Relaxed structures: PtNi3Si4

In PtNi3Si4, every Ni atom was replaced by Co or Pd. Each began in the structure of PtNi3Si4, and the atoms and the lattice relaxed within its symmetry.

PtPd3Si4 (Pm), held on the lattice of PtNi3Si4, relaxed in PBE (VASP):
{"group": "Pm", "cell": {"a": 5.279, "b": 3.433, "c": 5.754, "beta": 90.22}, "sites": [["Pd", "1a", 0.0117, 0, 0.8152], ["Pd", "1a", 0.5115, 0, 0.6876], ["Pd", "1b", 0.9884, 0.5, 0.1822], ["Pt", "1b", 0.4888, 0.5, 0.3154], ["Si", "1a", 0.1672, 0, 0.42], ["Si", "1a", 0.6678, 0, 0.0806], ["Si", "1b", 0.3311, 0.5, 0.9181], ["Si", "1b", 0.8335, 0.5, 0.5808]]}
